Relaxed structures: LaSeCl

Films of LaSeCl with (100) faces were cut to different thicknesses. Each has the bulk's composition, and bare surfaces. The in-plane lattice was held at the bulk's, and all atoms relaxed.

The (100) surface of LaSeCl (Pnma), 7.5 Å film, relaxed in HSE06:
12
Lattice="4.3529 0 0 0 9.1168 0 0 0 19.904" pbc="T T F"
Se 1.088 2.958 6.69
Cl 1.088 8.347 6.743
La 3.265 1.306 7.875
La 1.088 5.819 8.186
Cl 3.265 4.079 8.919
Se 3.265 7.55 9.487
Se 1.088 1.567 10.416
Cl 1.088 5.038 10.985
La 3.265 3.298 11.718
La 1.088 7.81 12.029
Cl 3.265 0.769 13.161
Se 3.265 6.159 13.214

The (100) surface of LaSeCl (Pnma), 7.5 Å film, relaxed in PBEsol:
12
Lattice="4.3003 0 0 0 9.0096 0 0 0 19.904" pbc="T T F"
Se 1.075 2.967 6.74
Cl 1.075 8.324 6.842
La 3.225 1.281 7.933
La 1.075 5.737 8.204
Cl 3.225 4.017 8.939
Se 3.225 7.459 9.523
Se 1.075 1.551 10.381
Cl 1.075 4.992 10.964
La 3.225 3.273 11.7
La 1.075 7.729 11.971
Cl 3.225 0.685 13.062
Se 3.225 6.043 13.163

The (100) surface of LaSeCl (Pnma), 7.5 Å film, relaxed in r2SCAN:
12
Lattice="4.3686 0 0 0 9.1471 0 0 0 19.904" pbc="T T F"
Se 1.092 2.977 6.683
Cl 1.092 8.405 6.751
La 3.276 1.31 7.87
La 1.092 5.84 8.183
Cl 3.276 4.09 8.917
Se 3.276 7.572 9.492
Se 1.092 1.575 10.412
Cl 1.092 5.057 10.987
La 3.276 3.307 11.721
La 1.092 7.837 12.034
Cl 3.276 0.742 13.153
Se 3.276 6.17 13.221

The (100) surface of LaSeCl (Pnma), 11.3 Å film, relaxed in HSE06:
18
Lattice="4.3529 0 0 0 9.1168 0 0 0 23.666" pbc="T T F"
Se 1.088 3.053 6.662
Cl 1.088 8.341 6.78
La 3.265 1.353 7.908
La 1.088 5.725 8.138
Cl 3.265 4.097 8.986
Se 3.265 7.543 9.49
Se 1.088 1.562 10.255
Cl 1.088 5.099 11.017
La 1.088 7.897 11.765
La 3.265 3.339 11.901
Cl 3.265 0.541 12.649
Se 3.265 6.12 13.411
Se 1.088 2.984 14.176
Cl 1.088 8.655 14.68
La 3.265 1.166 15.528
La 1.088 5.912 15.758
Cl 3.265 3.782 16.886
Se 3.265 7.611 17.004

The (100) surface of LaSeCl (Pnma), 11.3 Å film, relaxed in PBEsol:
18
Lattice="4.3003 0 0 0 9.0096 0 0 0 23.666" pbc="T T F"
Se 1.075 3.027 6.727
Cl 1.075 8.307 6.883
La 3.225 1.312 7.963
La 1.075 5.658 8.188
Cl 3.225 4.026 9.02
Se 3.225 7.446 9.531
Se 1.075 1.54 10.271
Cl 1.075 5.035 11.029
La 1.075 7.794 11.785
La 3.225 3.289 11.881
Cl 3.225 0.531 12.637
Se 3.225 6.045 13.395
Se 1.075 2.941 14.135
Cl 1.075 8.53 14.646
La 3.225 1.153 15.478
La 1.075 5.817 15.703
Cl 3.225 3.802 16.783
Se 3.225 7.531 16.939

The (100) surface of LaSeCl (Pnma), 11.3 Å film, relaxed in r2SCAN:
18
Lattice="4.3686 0 0 0 9.1471 0 0 0 23.666" pbc="T T F"
Se 1.092 3.074 6.649
Cl 1.092 8.404 6.784
La 3.276 1.351 7.898
La 1.092 5.737 8.128
Cl 3.276 4.1 8.983
Se 3.276 7.557 9.488
Se 1.092 1.562 10.243
Cl 1.092 5.111 11.018
La 1.092 7.922 11.76
La 3.276 3.349 11.906
Cl 3.276 0.537 12.648
Se 3.276 6.136 13.423
Se 1.092 2.983 14.178
Cl 1.092 8.673 14.683
La 3.276 1.164 15.538
La 1.092 5.924 15.768
Cl 3.276 3.83 16.882
Se 3.276 7.647 17.017

The (100) surface of LaSeCl (Pnma), 15.0 Å film, relaxed in HSE06:
24
Lattice="4.3529 0 0 0 9.1168 0 0 0 27.4281" pbc="T T F"
Se 1.088 3.058 6.632
Cl 1.088 8.342 6.752
La 3.265 1.354 7.868
La 1.088 5.724 8.122
Cl 3.265 4.095 8.965
Se 3.265 7.558 9.463
Se 1.088 1.558 10.214
Cl 1.088 5.129 10.992
La 1.088 7.955 11.717
La 3.265 3.305 11.881
Cl 3.265 0.514 12.681
Se 3.265 6.14 13.384
Se 1.088 2.977 14.044
Cl 1.088 8.603 14.747
La 1.088 5.812 15.547
La 3.265 1.162 15.711
Cl 3.265 3.987 16.436
Se 3.265 7.559 17.214
Se 1.088 1.558 17.965
Cl 1.088 5.022 18.464
La 3.265 3.393 19.306
La 1.088 7.763 19.56
Cl 3.265 0.775 20.676
Se 3.265 6.059 20.796

The (100) surface of LaSeCl (Pnma), 15.0 Å film, relaxed in PBEsol:
24
Lattice="4.3003 0 0 0 9.0096 0 0 0 27.4281" pbc="T T F"
Se 1.075 3.032 6.725
Cl 1.075 8.307 6.88
La 3.225 1.314 7.953
La 1.075 5.658 8.197
Cl 3.225 4.026 9.024
Se 3.225 7.46 9.532
Se 1.075 1.538 10.257
Cl 1.075 5.064 11.031
La 1.075 7.849 11.766
La 3.225 3.262 11.886
Cl 3.225 0.512 12.696
Se 3.225 6.073 13.389
Se 1.075 2.937 14.04
Cl 1.075 8.498 14.732
La 1.075 5.748 15.543
La 3.225 1.16 15.662
Cl 3.225 3.946 16.398
Se 3.225 7.472 17.171
Se 1.075 1.55 17.896
Cl 1.075 4.984 18.404
La 3.225 3.352 19.232
La 1.075 7.695 19.475
Cl 3.225 0.703 20.548
Se 3.225 5.977 20.704

The (100) surface of LaSeCl (Pnma), 15.0 Å film, relaxed in r2SCAN:
24
Lattice="4.3686 0 0 0 9.1471 0 0 0 27.4281" pbc="T T F"
Se 1.092 3.078 6.615
Cl 1.092 8.403 6.749
La 3.276 1.352 7.853
La 1.092 5.738 8.108
Cl 3.276 4.099 8.956
Se 3.276 7.574 9.456
Se 1.092 1.559 10.199
Cl 1.092 5.143 10.988
La 1.092 7.985 11.708
La 3.276 3.317 11.88
Cl 3.276 0.515 12.679
Se 3.276 6.164 13.39
Se 1.092 2.983 14.038
Cl 1.092 8.632 14.749
La 1.092 5.83 15.549
La 3.276 1.162 15.72
Cl 3.276 4.004 16.44
Se 3.276 7.588 17.229
Se 1.092 1.573 17.972
Cl 1.092 5.048 18.472
La 3.276 3.409 19.32
La 1.092 7.795 19.575
Cl 3.276 0.744 20.679
Se 3.276 6.069 20.813

The (100) surface of LaSeCl (Pnma), 18.8 Å film, relaxed in HSE06:
30
Lattice="4.3529 0 0 0 9.1168 0 0 0 31.1901" pbc="T T F"
Se 1.088 3.057 6.605
Cl 1.088 8.341 6.724
La 3.265 1.353 7.84
La 1.088 5.728 8.096
Cl 3.265 4.096 8.934
Se 3.265 7.56 9.44
Se 1.088 1.556 10.188
Cl 1.088 5.131 10.961
La 1.088 7.955 11.701
La 3.265 3.303 11.843
Cl 3.265 0.514 12.657
Se 3.265 6.121 13.358
Se 1.088 2.978 14.01
Cl 1.088 8.572 14.718
La 1.088 5.753 15.504
La 3.265 1.194 15.686
Cl 3.265 4.014 16.472
Se 3.265 7.536 17.181
Se 1.088 1.563 17.832
Cl 1.088 5.073 18.533
La 1.088 7.861 19.347
La 3.265 3.397 19.489
Cl 3.265 0.573 20.229
Se 3.265 6.115 21.002
Se 1.088 3.001 21.75
Cl 1.088 8.655 22.256
La 3.265 1.17 23.094
La 1.088 5.912 23.35
Cl 3.265 3.783 24.466
Se 3.265 7.615 24.585

The (100) surface of LaSeCl (Pnma), 18.8 Å film, relaxed in PBEsol:
30
Lattice="4.3003 0 0 0 9.0096 0 0 0 31.1901" pbc="T T F"
Se 1.075 3.033 6.723
Cl 1.075 8.307 6.878
La 3.225 1.315 7.95
La 1.075 5.661 8.196
Cl 3.225 4.027 9.02
Se 3.225 7.461 9.535
Se 1.075 1.536 10.256
Cl 1.075 5.065 11.026
La 1.075 7.849 11.772
La 3.225 3.26 11.877
Cl 3.225 0.511 12.697
Se 3.225 6.055 13.39
Se 1.075 2.936 14.03
Cl 1.075 8.468 14.731
La 1.075 5.689 15.526
La 3.225 1.185 15.664
Cl 3.225 3.963 16.459
Se 3.225 7.441 17.16
Se 1.075 1.551 17.8
Cl 1.075 5.015 18.493
La 1.075 7.764 19.313
La 3.225 3.344 19.418
Cl 3.225 0.56 20.164
Se 3.225 6.041 20.934
Se 1.075 2.957 21.656
Cl 1.075 8.532 22.17
La 3.225 1.156 22.994
La 1.075 5.819 23.24
Cl 3.225 3.802 24.312
Se 3.225 7.538 24.467

The (100) surface of LaSeCl (Pnma), 18.8 Å film, relaxed in r2SCAN:
30
Lattice="4.3686 0 0 0 9.1471 0 0 0 31.1901" pbc="T T F"
Se 1.092 3.079 6.58
Cl 1.092 8.405 6.713
La 3.276 1.352 7.817
La 1.092 5.743 8.075
Cl 3.276 4.101 8.919
Se 3.276 7.576 9.427
Se 1.092 1.558 10.166
Cl 1.092 5.145 10.951
La 1.092 7.984 11.687
La 3.276 3.314 11.835
Cl 3.276 0.514 12.649
Se 3.276 6.142 13.36
Se 1.092 2.983 13.999
Cl 1.092 8.597 14.714
La 1.092 5.765 15.502
La 3.276 1.191 15.688
Cl 3.276 4.023 16.476
Se 3.276 7.557 17.191
Se 1.092 1.568 17.831
Cl 1.092 5.088 18.541
La 1.092 7.888 19.355
La 3.276 3.411 19.503
Cl 3.276 0.572 20.239
Se 3.276 6.131 21.024
Se 1.092 3.003 21.763
Cl 1.092 8.675 22.272
La 3.276 1.169 23.115
La 1.092 5.926 23.373
Cl 3.276 3.831 24.477
Se 3.276 7.652 24.61
